Relaxed structures: Mg2Zn3O5

In Mg2Zn3O5, every O atom was replaced by S, Se or Te. Each began in the structure of Mg2Zn3O5, and the atoms and the lattice relaxed within its symmetry.

Mg2Zn3O5 (I4/mmm), relaxed in r2SCAN+D3(BJ)-ATM (our DFT code):
{"group": "I4/mmm", "cell": {"a": 2.996, "c": 21.147}, "sites": [["Mg", "4e", 0, 0, 0.0996], ["O", "2a", 0, 0, 0], ["O", "4e", 0, 0, 0.1991], ["O", "4e", 0, 0, 0.4002], ["Zn", "2b", 0, 0, 0.5], ["Zn", "4e", 0, 0, 0.2997]]}

Mg2Zn3O5 (I4/mmm), relaxed in LDA (SIESTA):
{"group": "I4/mmm", "cell": {"a": 2.973, "c": 20.966}, "sites": [["Mg", "4e", 0, 0, 0.0998], ["O", "2a", 0, 0, 0], ["O", "4e", 0, 0, 0.1996], ["O", "4e", 0, 0, 0.4], ["Zn", "2b", 0, 0, 0.5], ["Zn", "4e", 0, 0, 0.2994]]}

Mg2Zn3S5 (I4/mmm), unstable to distortion according to a learned potential, relaxed in r2SCAN (our DFT code):
{"group": "I4/mmm", "cell": {"a": 3.622, "c": 25.588}, "sites": [["Mg", "4e", 0, 0, 0.1005], ["S", "2a", 0, 0, 0], ["S", "4e", 0, 0, 0.2018], ["S", "4e", 0, 0, 0.3995], ["Zn", "2b", 0, 0, 0.5], ["Zn", "4e", 0, 0, 0.2989]]}

Mg2Zn3S5 (I4/mmm), unstable to distortion according to a learned potential, relaxed in PBEsol (our DFT code):
{"group": "I4/mmm", "cell": {"a": 3.598, "c": 25.407}, "sites": [["Mg", "4e", 0, 0, 0.1007], ["S", "2a", 0, 0, 0], ["S", "4e", 0, 0, 0.2022], ["S", "4e", 0, 0, 0.3995], ["Zn", "2b", 0, 0, 0.5], ["Zn", "4e", 0, 0, 0.2992]]}

Mg2Zn3S5 (I4/mmm), unstable to distortion according to a learned potential, relaxed in r2SCAN+D3(BJ)-ATM (our DFT code):
{"group": "I4/mmm", "cell": {"a": 3.606, "c": 25.478}, "sites": [["Mg", "4e", 0, 0, 0.1005], ["S", "2a", 0, 0, 0], ["S", "4e", 0, 0, 0.2017], ["S", "4e", 0, 0, 0.3995], ["Zn", "2b", 0, 0, 0.5], ["Zn", "4e", 0, 0, 0.2991]]}

Mg2Zn3Se5 (I4/mmm), unstable to distortion according to a learned potential, relaxed in PBEsol (our DFT code):
{"group": "I4/mmm", "cell": {"a": 3.775, "c": 26.803}, "sites": [["Mg", "4e", 0, 0, 0.1006], ["Se", "2a", 0, 0, 0], ["Se", "4e", 0, 0, 0.2025], ["Se", "4e", 0, 0, 0.3989], ["Zn", "2b", 0, 0, 0.5], ["Zn", "4e", 0, 0, 0.2997]]}

Mg2Zn3Se5 (I4/mmm), unstable to distortion according to a learned potential, relaxed in r2SCAN+D3(BJ)-ATM (our DFT code):
{"group": "I4/mmm", "cell": {"a": 3.787, "c": 26.798}, "sites": [["Mg", "4e", 0, 0, 0.1004], ["Se", "2a", 0, 0, 0], ["Se", "4e", 0, 0, 0.2019], ["Se", "4e", 0, 0, 0.3994], ["Zn", "2b", 0, 0, 0.5], ["Zn", "4e", 0, 0, 0.2991]]}

Mg2Zn3Se5 (I4/mmm), unstable to distortion according to a learned potential, relaxed in LDA (SIESTA):
{"group": "I4/mmm", "cell": {"a": 3.764, "c": 26.686}, "sites": [["Mg", "4e", 0, 0, 0.1007], ["Se", "2a", 0, 0, 0], ["Se", "4e", 0, 0, 0.2022], ["Se", "4e", 0, 0, 0.3992], ["Zn", "2b", 0, 0, 0.5], ["Zn", "4e", 0, 0, 0.2997]]}

Mg2Zn3Te5 (I4/mmm), unstable to distortion according to a learned potential, relaxed in r2SCAN (our DFT code):
{"group": "I4/mmm", "cell": {"a": 4.108, "c": 29.289}, "sites": [["Mg", "4e", 0, 0, 0.1005], ["Te", "2a", 0, 0, 0], ["Te", "4e", 0, 0, 0.2024], ["Te", "4e", 0, 0, 0.3978], ["Zn", "2b", 0, 0, 0.5], ["Zn", "4e", 0, 0, 0.2995]]}

Mg2Zn3Te5 (I4/mmm), unstable to distortion according to a learned potential, relaxed in PBEsol (our DFT code):
{"group": "I4/mmm", "cell": {"a": 4.073, "c": 28.891}, "sites": [["Mg", "4e", 0, 0, 0.1007], ["Te", "2a", 0, 0, 0], ["Te", "4e", 0, 0, 0.2025], ["Te", "4e", 0, 0, 0.3977], ["Zn", "2b", 0, 0, 0.5], ["Zn", "4e", 0, 0, 0.2997]]}

Mg2Zn3Te5 (I4/mmm), unstable to distortion according to a learned potential, relaxed in r2SCAN+D3(BJ)-ATM (our DFT code):
{"group": "I4/mmm", "cell": {"a": 4.087, "c": 29.118}, "sites": [["Mg", "4e", 0, 0, 0.1005], ["Te", "2a", 0, 0, 0], ["Te", "4e", 0, 0, 0.2023], ["Te", "4e", 0, 0, 0.3979], ["Zn", "2b", 0, 0, 0.5], ["Zn", "4e", 0, 0, 0.2995]]}
